YCuIn (P63/mmc)

This crystal was built from ScCuIn (P63/mmc) by replacing Sc by Y.

The geometry is from PBEsol (our DFT code, 420 eV cutoff) under symmetry constraints. Values from the hybrid HSE06 (our DFT code) follow a separate relaxation.

Computing times, on virtual CPUs of a shared AMD EPYC server
Method | k-points | One run
PBEsol (our DFT code) | 10×10×7 | 30 s on 1 CPU
r2SCAN (our DFT code) | 10×10×7 | 31 s on 1 CPU
SCAN+rVV10 (VASP) | 10×10×7 | not given
HSE06 (our DFT code) | 8×8×6 | 55 s on 6 CPUs
One run is the wall time to compute the 6-atom cell from scratch, at fixed geometry with those k-points, plus any analysis of its bands, orbitals and charges, which differs between methods.

A machine-learned potential finds that this structure, once disturbed, distorts and gains at least 24 meV per atom. The plasma energy is the unscreened one, from the bands' slopes on the Fermi surface, which was sampled on a fine grid of its own, and not on the k-mesh. It is not the plasmon's energy, which is shifted by transitions between bands. Among metals that have been measured, Drude fits to optical data mostly come within 10% of such values for simple and noble metals. They are up to about 40% lower for transition metals and their compounds, and lower still for strongly correlated ones. The mean over directions is a root mean square. The product ρλ of resistivity and mean free path follows from the Fermi surface alone, which was sampled on a fine grid of its own, and not on the k-mesh. It assumes one mean free path λ for all electrons, and gives neither ρ nor λ by itself. The smaller it is, the less resistivity a thin film's or wire's surfaces add. As a guide to real films it is rough: among metals that have been measured, fits to resistivity against thickness match it for some, and are larger for most, at times tenfold. The mean over directions is a harmonic one, and can be far from the value in any one direction: here the values in the basal plane and along c differ by a factor of up to 2.3. HSE06 tends to make a metal's bands too wide and its moments too large, so a GGA is often nearer to measurement.

Property | Method and value
Formation energy (eV/atom) | PBEsol gives −0.402, HSE06 gives −0.463
Volume per atom (Å³) | PBEsol gives 20.80, HSE06 gives 21.90
Drude plasma energy (mean over directions), in eV | PBEsol gives 5.14
Resistivity times mean free path, ρλ (mean over directions), in 10⁻¹⁶ Ω m² | PBEsol gives 11.5

It has no band gap in PBEsol, and the states at the Fermi level are mainly Y d and In p. It has none in HSE06 either.

At 0 K, PBEsol finds no imaginary vibration at the zone centre, though the machine-learned potential MACE-MPA-0 finds it unstable, with imaginary vibration at the zone centre (down to 61i cm⁻¹).

{"space_group": "P63/mmc (No. 194)", "abc_angstrom": [4.564, 4.564, 6.918], "angles": [90, 90, 120], "sites": [["Y", "2a", 0, 0, 0], ["Cu", "2c", 0.3333, 0.6667, 0.25], ["In", "2d", 0.6667, 0.3333, 0.25]]}